Relaxed structures: Ca2MgWN4

Films of Ca2MgWN4 were cut with (010) or (110) faces. Each has the bulk's composition, and bare surfaces. Indices refer to the conventional cell of the ordered crystal (Pmn21). The in-plane lattice was held at the bulk's, and all atoms relaxed.

Ca2MgWN4 (Pmn21), relaxed in PBEsol:
{"group": "Pmn2_1", "cell": {"a": 7.065, "b": 6.403, "c": 5.365}, "sites": [["Ca", "4b", 0.247, 0.8249, 0.9962], ["Mg", "2a", 0, 0.653, 0.5124], ["N", "2a", 0, 0.3592, 0.3636], ["N", "2a", 0, 0.6092, 0.8967], ["N", "4b", 0.2275, 0.1928, 0.9453], ["W", "2a", 0, 0.3385, 0.0214]]}

Ca2MgWN4 (Pmn21), relaxed in r2SCAN:
{"group": "Pmn2_1", "cell": {"a": 7.071, "b": 6.418, "c": 5.426}, "sites": [["Ca", "4b", 0.2471, 0.8238, 0.9975], ["Mg", "2a", 0, 0.6524, 0.5147], ["N", "2a", 0, 0.3621, 0.3599], ["N", "2a", 0, 0.6064, 0.8935], ["N", "4b", 0.2273, 0.1932, 0.9458], ["W", "2a", 0, 0.3384, 0.0221]]}

The (010) surface of Ca2MgWN4 (Pmn21), 12.8 Å film, relaxed in HSE06:
32
Lattice="5.4509 0 0 0 7.0606 0 0 0 23.5641" pbc="T T F"
Ca 2.761 1.76 6.614
Ca 2.761 5.3 6.614
N 5.098 1.596 6.691
N 5.098 5.465 6.691
W 0.109 0 7.556
Mg 0.068 3.53 7.579
N 1.974 0 7.687
N 2.155 3.53 7.876
N 4.881 0 9.291
N 4.67 3.53 9.468
Mg 2.822 0 9.556
W 2.851 3.53 9.613
N 2.425 1.939 10.538
N 2.425 5.122 10.538
Ca 5.443 1.748 10.649
Ca 5.443 5.313 10.649
Ca 2.718 1.783 12.915
Ca 2.718 5.278 12.915
N 5.151 1.592 13.026
N 5.151 5.469 13.026
W 0.125 0 13.951
Mg 0.097 3.53 14.008
N 1.945 0 14.096
N 2.156 3.53 14.274
N 4.881 0 15.688
N 4.7 3.53 15.877
Mg 2.793 0 15.985
W 2.834 3.53 16.008
N 2.373 1.934 16.873
N 2.373 5.126 16.873
Ca 0.035 1.77 16.951
Ca 0.035 5.291 16.951

The (010) surface of Ca2MgWN4 (Pmn21), 12.8 Å film, relaxed in PBEsol:
32
Lattice="5.3645 0 0 0 7.0648 0 0 0 23.5641" pbc="T T F"
Ca 2.696 1.764 6.582
Ca 2.696 5.301 6.582
N 5.018 1.604 6.689
N 5.018 5.46 6.689
W 0.103 0 7.564
Mg 0.048 3.532 7.574
N 1.975 0 7.667
N 2.142 3.532 7.847
N 4.825 0 9.318
N 4.63 3.532 9.485
Mg 2.76 0 9.562
W 2.8 3.532 9.606
N 2.389 1.933 10.538
N 2.389 5.132 10.538
Ca 5.344 1.748 10.665
Ca 5.344 5.316 10.665
Ca 2.661 1.784 12.899
Ca 2.661 5.281 12.899
N 5.071 1.6 13.026
N 5.071 5.465 13.026
W 0.118 0 13.959
Mg 0.078 3.532 14.002
N 1.947 0 14.079
N 2.143 3.532 14.246
N 4.824 0 15.717
N 4.657 3.532 15.897
Mg 2.731 0 15.99
W 2.786 3.532 16
N 2.336 1.928 16.875
N 2.336 5.137 16.875
Ca 0.014 1.768 16.982
Ca 0.014 5.296 16.982

The (010) surface of Ca2MgWN4 (Pmn21), 12.8 Å film, relaxed in r2SCAN:
32
Lattice="5.4266 0 0 0 7.0707 0 0 0 23.5641" pbc="T T F"
Ca 2.735 1.765 6.58
Ca 2.735 5.306 6.58
N 5.08 1.606 6.678
N 5.08 5.465 6.678
W 0.108 0 7.549
Mg 0.062 3.535 7.566
N 1.978 0 7.674
N 2.15 3.535 7.856
N 4.863 0 9.292
N 4.663 3.535 9.461
Mg 2.804 0 9.553
W 2.837 3.535 9.602
N 2.419 1.935 10.532
N 2.419 5.136 10.532
Ca 5.413 1.75 10.654
Ca 5.413 5.321 10.654
Ca 2.699 1.786 12.91
Ca 2.699 5.285 12.91
N 5.132 1.601 13.032
N 5.132 5.47 13.032
W 0.124 0 13.962
Mg 0.091 3.535 14.011
N 1.95 0 14.103
N 2.15 3.535 14.272
N 4.863 0 15.708
N 4.692 3.535 15.89
Mg 2.775 0 15.998
W 2.821 3.535 16.015
N 2.366 1.93 16.886
N 2.366 5.141 16.886
Ca 0.022 1.77 16.984
Ca 0.022 5.3 16.984

The (110) surface of Ca2MgWN4 (Pmn21), 9.5 Å film, relaxed in HSE06:
32
Lattice="9.5289 0 0 0 5.4509 0 0 0 21.5688" pbc="T T F"
N 8.618 2.102 6.749
Ca 6.463 2.742 6.829
Mg 8.242 0.155 6.946
N 6.254 5.087 7.081
Ca 2.327 0.023 7.542
N 1.978 2.283 7.849
N 0.222 4.687 7.863
W 0.221 2.821 8.027
W 5.715 0.134 8.811
N 5.845 1.975 8.858
N 3.915 5.168 9.24
Ca 3.737 2.734 9.299
N 9.112 2.458 9.781
Ca 9.173 5.432 9.999
N 6.896 4.907 10.06
Mg 7.078 2.826 10.286
Mg 3.198 0.101 11.283
N 3.38 2.181 11.509
Ca 1.103 2.707 11.57
N 1.164 5.184 11.788
Ca 6.539 0.009 12.269
N 6.361 2.443 12.329
N 4.431 4.701 12.711
W 4.561 2.859 12.758
W 0.526 0.095 13.542
N 0.525 1.961 13.706
N 8.298 5.008 13.72
Ca 7.949 2.749 14.027
N 4.022 2.362 14.488
Mg 2.034 2.88 14.623
Ca 3.813 0.017 14.739
N 1.658 4.827 14.819

The (110) surface of Ca2MgWN4 (Pmn21), 9.5 Å film, relaxed in PBEsol:
32
Lattice="9.5347 0 0 0 5.3645 0 0 0 21.5688" pbc="T T F"
N 8.597 2.096 6.73
Ca 6.437 2.675 6.808
Mg 8.24 0.138 6.943
N 6.245 5.008 7.066
Ca 2.344 0 7.538
N 1.993 2.249 7.822
N 0.239 4.644 7.882
W 0.221 2.773 8.021
W 5.716 0.126 8.811
N 5.833 1.976 8.845
N 3.905 5.091 9.247
Ca 3.723 2.673 9.296
N 9.125 2.414 9.785
Ca 9.185 5.339 10.003
N 6.92 4.847 10.069
Mg 7.089 2.764 10.285
Mg 3.194 0.082 11.284
N 3.362 2.164 11.5
Ca 1.097 2.657 11.566
N 1.157 5.096 11.784
N 6.378 2.408 12.322
Ca 6.559 5.356 12.273
N 4.449 4.658 12.724
W 4.567 2.809 12.758
W 0.527 0.091 13.547
N 0.508 1.962 13.687
N 8.29 4.931 13.747
Ca 7.938 2.682 14.031
N 4.037 2.325 14.503
Mg 2.042 2.82 14.626
N 1.685 4.779 14.839
Ca 3.846 5.358 14.761

The (110) surface of Ca2MgWN4 (Pmn21), 9.5 Å film, relaxed in r2SCAN:
32
Lattice="9.5486 0 0 0 5.4266 0 0 0 21.5688" pbc="T T F"
N 8.618 2.099 6.736
Ca 6.452 2.715 6.806
Mg 8.253 0.147 6.93
N 6.26 5.069 7.068
Ca 2.342 0.008 7.523
N 1.986 2.277 7.824
N 0.223 4.679 7.857
W 0.218 2.808 8.015
W 5.724 0.132 8.81
N 5.854 1.98 8.856
N 3.915 5.152 9.246
Ca 3.735 2.714 9.296
N 9.133 2.449 9.778
Ca 9.197 5.406 9.996
N 6.918 4.888 10.06
Mg 7.097 2.81 10.285
Mg 3.201 0.096 11.284
N 3.379 2.174 11.509
Ca 1.101 2.692 11.572
N 1.165 5.163 11.79
Ca 6.563 0 12.273
N 6.383 2.438 12.323
N 4.443 4.693 12.713
W 4.573 2.846 12.759
W 0.531 0.095 13.554
N 0.526 1.966 13.712
N 8.311 4.99 13.744
Ca 7.955 2.722 14.046
N 4.037 2.356 14.501
Mg 2.045 2.86 14.639
Ca 3.845 0.001 14.763
N 1.679 4.813 14.833
